Relaxed structures: CdSnO3

Biaxial strain was applied to CdSnO3 in the (10-10) plane. Positive strain is tensile. Indices refer to the conventional cell of the ordered crystal (R-3). The atoms and the rest of the lattice relaxed, so that the only stress is the imposed one.

CdSnO3 (R-3), +1% biaxial strain in the (10-10) plane, relaxed in PBEsol (VASP):
{"group": "P-1", "cell": {"a": 5.469, "b": 5.471, "c": 5.962, "alpha": 62.7, "beta": 62.7, "gamma": 60.95}, "sites": [["Cd", "2i", 0.3664, 0.3628, 0.903], ["O", "2i", 0.0379, 0.4452, 0.7295], ["O", "2i", 0.2136, 0.9626, 0.269], ["O", "2i", 0.442, 0.7873, 0.7302], ["Sn", "2i", 0.1553, 0.1549, 0.5374]]}

CdSnO3 (R-3), +2% biaxial strain in the (10-10) plane, relaxed in PBEsol (VASP):
{"group": "P-1", "cell": {"a": 5.447, "b": 5.45, "c": 6.004, "alpha": 91.57, "beta": 116.91, "gamma": 118.11}, "sites": [["Cd", "2i", 0.2705, 0.6405, 0.9043], ["O", "2i", 0.1686, 0.2123, 0.7288], ["O", "2i", 0.2344, 0.4462, 0.2727], ["O", "2i", 0.4833, 0.0365, 0.2693], ["Sn", "2i", 0.3072, 0.1562, 0.464]]}

CdSnO3 (R-3), +3% biaxial strain in the (10-10) plane, relaxed in PBEsol (VASP):
{"group": "P-1", "cell": {"a": 5.429, "b": 5.43, "c": 6.042, "alpha": 92.48, "beta": 116.4, "gamma": 117.19}, "sites": [["Cd", "2i", 0.2703, 0.6436, 0.9049], ["O", "2i", 0.1644, 0.2123, 0.7272], ["O", "2i", 0.2363, 0.4467, 0.2753], ["O", "2i", 0.4836, 0.0348, 0.2693], ["Sn", "2i", 0.3072, 0.1574, 0.4656]]}

CdSnO3 (R-3), +3% biaxial strain in the (10-10) plane, other dimensions held, relaxed in PBEsol (VASP):
{"group": "P-1", "cell": {"a": 5.535, "b": 5.535, "c": 6.046, "alpha": 63.2, "beta": 63.2, "gamma": 61.48}, "sites": [["Cd", "2i", 0.3679, 0.362, 0.9015], ["O", "2i", 0.0404, 0.4461, 0.7256], ["O", "2i", 0.2112, 0.9615, 0.272], ["O", "2i", 0.4431, 0.7885, 0.7259], ["Sn", "2i", 0.1568, 0.1562, 0.5343]]}
